Relaxed structures: GaBr2I

Biaxial strain was applied to GaBr2I in the (11-20) plane. Positive strain is tensile. Indices refer to the conventional cell of the ordered crystal (P63/mmc). The atoms and the rest of the lattice relaxed, so that the only stress is the imposed one.

GaBr2I (P63/mmc), relaxed in WC (GPAW):
{"group": "P6_3/mmc", "cell": {"a": 4.631, "c": 16.933}, "sites": [["Br", "4f", "1/3", "2/3", 0.0894], ["Ga", "2a", 0, 0, 0], ["I", "2c", "1/3", "2/3", 0.25]]}

GaBr2I (P63/mmc), -0.5% biaxial strain in the (11-20) plane, relaxed in r2SCAN (our DFT code):
{"group": "Cmcm", "cell": {"a": 4.74, "b": 8.067, "c": 17.156}, "sites": [["Br", "8f", 0, 0.3359, 0.5912], ["Ga", "4a", 0, 0, 0], ["I", "4c", 0, 0.3355, 0.75]]}

GaBr2I (P63/mmc), -0.5% biaxial strain in the (11-20) plane, relaxed in PBEsol (our DFT code):
{"group": "Cmcm", "cell": {"a": 4.633, "b": 7.878, "c": 17.014}, "sites": [["Br", "8f", 0, 0.3361, 0.5909], ["Ga", "4a", 0, 0, 0], ["I", "4c", 0, 0.3358, 0.75]]}

GaBr2I (P63/mmc), -0.5% biaxial strain in the (11-20) plane, relaxed in WC (GPAW):
{"group": "Cmcm", "cell": {"a": 4.692, "b": 7.978, "c": 16.853}, "sites": [["Br", "8f", 0, 0.3361, 0.5887], ["Ga", "4a", 0, 0, 0], ["I", "4c", 0, 0.3356, 0.75]]}

GaBr2I (P63/mmc), -1% biaxial strain in the (11-20) plane, relaxed in r2SCAN (our DFT code):
{"group": "Cmcm", "cell": {"a": 4.801, "b": 8.026, "c": 17.07}, "sites": [["Br", "8f", 0, 0.3386, 0.5904], ["Ga", "4a", 0, 0, 0], ["I", "4c", 0, 0.3378, 0.75]]}

GaBr2I (P63/mmc), -1% biaxial strain in the (11-20) plane, relaxed in PBEsol (our DFT code):
{"group": "Cmcm", "cell": {"a": 4.697, "b": 7.839, "c": 16.928}, "sites": [["Br", "8f", 0, 0.3391, 0.5902], ["Ga", "4a", 0, 0, 0], ["I", "4c", 0, 0.3383, 0.75]]}

GaBr2I (P63/mmc), -1% biaxial strain in the (11-20) plane, relaxed in WC (GPAW):
{"group": "Cmcm", "cell": {"a": 4.753, "b": 7.938, "c": 16.768}, "sites": [["Br", "8f", 0, 0.3388, 0.588], ["Ga", "4a", 0, 0, 0], ["I", "4c", 0, 0.3379, 0.75]]}

GaBr2I (P63/mmc), -1% biaxial strain in the (11-20) plane, relaxed in LDA (CP2K) (doubtful: it relaxed to a cell whose proportions differ from the given one's by over 8%):
{"group": "Cmcm", "cell": {"a": 4.383, "b": 7.314, "c": 17.506}, "sites": [["Br", "8f", 0, 0.3394, 0.5938], ["Ga", "4a", 0, 0, 0], ["I", "4c", 0, 0.3391, 0.75]]}

GaBr2I (P63/mmc), -1.5% biaxial strain in the (11-20) plane, relaxed in r2SCAN (our DFT code):
{"group": "Cmcm", "cell": {"a": 4.862, "b": 7.986, "c": 16.984}, "sites": [["Br", "8f", 0, 0.3413, 0.5897], ["Ga", "4a", 0, 0, 0], ["I", "4c", 0, 0.3399, 0.75]]}

GaBr2I (P63/mmc), -1.5% biaxial strain in the (11-20) plane, relaxed in PBEsol (our DFT code):
{"group": "Cmcm", "cell": {"a": 4.763, "b": 7.799, "c": 16.843}, "sites": [["Br", "8f", 0, 0.3423, 0.5894], ["Ga", "4a", 0, 0, 0], ["I", "4c", 0, 0.3407, 0.75]]}

GaBr2I (P63/mmc), -1.5% biaxial strain in the (11-20) plane, relaxed in WC (GPAW):
{"group": "Cmcm", "cell": {"a": 4.815, "b": 7.898, "c": 16.683}, "sites": [["Br", "8f", 0, 0.3417, 0.5873], ["Ga", "4a", 0, 0, 0], ["I", "4c", 0, 0.3402, 0.75]]}

GaBr2I (P63/mmc), -1.5% biaxial strain in the (11-20) plane, relaxed in LDA (CP2K) (doubtful: it relaxed to a cell whose proportions differ from the given one's by over 8%):
{"group": "Cmcm", "cell": {"a": 4.452, "b": 7.277, "c": 17.417}, "sites": [["Br", "8f", 0, 0.343, 0.5932], ["Ga", "4a", 0, 0, 0], ["I", "4c", 0, 0.3425, 0.75]]}

GaBr2I (P63/mmc), -1.5% biaxial strain in the (11-20) plane, other dimensions held, relaxed in r2SCAN (our DFT code):
{"group": "Cmcm", "cell": {"a": 4.681, "b": 7.986, "c": 16.984}, "sites": [["Br", "8f", 0, 0.3356, 0.5903], ["Ga", "4a", 0, 0, 0], ["I", "4c", 0, 0.3353, 0.75]]}

GaBr2I (P63/mmc), -1.5% biaxial strain in the (11-20) plane, other dimensions held, relaxed in PBEsol (our DFT code):
{"group": "Cmcm", "cell": {"a": 4.571, "b": 7.799, "c": 16.843}, "sites": [["Br", "8f", 0, 0.3357, 0.5901], ["Ga", "4a", 0, 0, 0], ["I", "4c", 0, 0.3354, 0.75]]}

GaBr2I (P63/mmc), -1.5% biaxial strain in the (11-20) plane, other dimensions held, relaxed in WC (GPAW):
{"group": "Cmcm", "cell": {"a": 4.629, "b": 7.898, "c": 16.683}, "sites": [["Br", "8f", 0, 0.3357, 0.5879], ["Ga", "4a", 0, 0, 0], ["I", "4c", 0, 0.3352, 0.75]]}

GaBr2I (P63/mmc), -1.5% biaxial strain in the (11-20) plane, other dimensions held, relaxed in LDA (CP2K) (doubtful: it relaxed to a cell whose proportions differ from the given one's by over 8%):
{"group": "Cmcm", "cell": {"a": 4.266, "b": 7.277, "c": 17.417}, "sites": [["Br", "8f", 0, 0.3358, 0.5938], ["Ga", "4a", 0, 0, 0], ["I", "4c", 0, 0.3357, 0.75]]}
